Relaxed structures: K5Cl3Br2

The amount of Sr in K5Cl3Br2 was varied, by putting it in place of one K atom (site 3 of 3) in cells of 30 and 10 atoms. In each cell the atoms and the lattice relaxed.

K5Cl3Br2 (R-3m), relaxed in WC (SIESTA):
{"group": "R-3m", "cell": {"a": 4.514, "c": 55.476}, "sites": [["Br", "6c", 0, 0, 0.0993], ["Cl", "3b", 0, 0, 0.5], ["Cl", "6c", 0, 0, 0.3013], ["K", "3a", 0, 0, 0], ["K", "6c", 0, 0, 0.1987], ["K", "6c", 0, 0, 0.3974]]}

Sr substituting for K (site 3 of 3) in K5Cl3Br2 (R-3m), 6.67% Sr, spin-polarized, relaxed in PBEsol (VASP):
30
Lattice="0.0004 -6.8102 3.9318 -0.0002 0.0011 -7.8618 18.519 2.2693 -1.3102" pbc="T T T"
K 15.025 -2.251 -6.54
Cl 1.758 -4.539 -5.238
K 7.401 -4.54 -5.232
Cl 1.758 -0.002 -5.242
K 7.401 -0.007 -5.245
Br 12.937 0.126 -5.169
K 0.016 -2.265 -3.928
Br 5.481 -2.269 -3.93
K 11.035 -2.269 -3.93
Cl 16.735 -2.269 -3.93
Cl 9.407 0.204 -2.738
K 3.521 -4.54 -2.615
K 15.025 -4.54 -2.641
K 3.521 0.004 -2.623
K 15.025 -0.018 -2.61
Cl 9.408 -4.54 -2.382
Cl 1.758 -2.269 -1.31
K 7.402 -2.263 -1.314
Br 12.938 -2.395 -1.238
K 0.016 -4.544 0.003
Br 5.493 -4.54 0.001
Sr 11.08 -4.541 0.001
Cl 16.735 -4.539 0
K 0.016 0 -0.005
Br 5.481 0 0
K 11.035 0 0
Cl 16.735 -0.001 -0.001
Cl 9.408 -2.477 1.192
K 3.521 -2.274 1.308
Br 12.938 -4.54 2.477

Sr substituting for K (site 3 of 3) in K5Cl3Br2 (R-3m), 6.67% Sr, spin-polarized, relaxed in WC (SIESTA):
30
Lattice="0.0001 -6.8266 3.9413 0 0.0005 -7.8818 18.5936 2.2754 -1.3137" pbc="T T T"
K 15.084 -2.258 -6.559
Cl 1.77 -4.548 -5.252
Cl 1.77 -0.001 -5.258
K 7.435 -0.006 -5.258
K 7.435 -4.551 -5.247
Br 12.989 0.132 -5.179
K 0.018 -2.27 -3.938
Br 5.51 -2.275 -3.94
K 11.078 -2.275 -3.941
Cl 16.81 -2.275 -3.941
Cl 9.425 0.2 -2.743
K 3.541 -4.551 -2.624
K 15.084 -4.55 -2.646
K 3.541 0.002 -2.628
K 15.084 -0.016 -2.618
Cl 9.426 -4.551 -2.394
Cl 1.769 -2.276 -1.313
K 7.436 -2.269 -1.317
Br 12.989 -2.406 -1.238
K 0.018 -4.556 0.003
Br 5.509 -4.551 0
Sr 11.112 -4.551 0
Cl 16.81 -4.551 0
K 0.018 0 -0.005
Br 5.51 -0.001 0
K 11.078 0 0
Cl 16.81 0.001 0
Cl 9.426 -2.477 1.198
K 3.541 -2.278 1.313
Br 12.989 -4.551 2.475

Sr substituting for K (site 3 of 3) in K5Cl3Br2 (R-3m), 20% Sr, spin-polarized, relaxed in PBEsol (VASP):
10
Lattice="0 2.181 -3.7776 0 -4.362 0 -19.404 2.181 1.2592" pbc="T T T"
K -19.357 0 -2.518
Br -13.688 0 -2.518
Sr -7.852 0 -2.518
Cl -1.789 0 -2.518
K -3.612 -2.181 -1.259
K -15.7 2.181 -1.259
Cl -9.798 2.181 -1.259
Cl -17.53 0 0
K -11.684 0 0
Br -5.71 0 0

Sr substituting for K (site 3 of 3) in K5Cl3Br2 (R-3m), 20% Sr, spin-polarized, relaxed in WC (SIESTA):
10
Lattice="0 2.1719 -3.7618 0 -4.3438 0 -19.8564 2.1719 1.2539" pbc="T T T"
K -19.787 0 -2.508
Br -14.064 0 -2.508
Sr -8.014 0 -2.508
Cl -1.784 0 -2.508
K -3.627 -2.172 -1.254
K -16.089 2.172 -1.254
Cl -10.172 2.172 -1.254
Cl -17.941 0 0
K -12.036 0 0
Br -5.697 0 0
